Relaxed structures: Bi2ScAlO6

In Bi2ScAlO6, every Sc atom was replaced by Ti, Co, Y or Ru. Each began in the structure of Bi2ScAlO6, and the atoms and the lattice relaxed within its symmetry.

Bi2CoAlO6 (P4/mmm), spin-polarized, unstable to distortion according to a learned potential, relaxed in PBE (VASP):
{"group": "P4/mmm", "cell": {"a": 3.799, "c": 7.594}, "sites": [["Al", "1b", 0, 0, 0.5], ["Bi", "2h", 0.5, 0.5, 0.247], ["Co", "1a", 0, 0, 0], ["O", "2e", 0, 0.5, 0.5], ["O", "2f", 0, 0.5, 0], ["O", "2g", 0, 0, 0.2484]]}
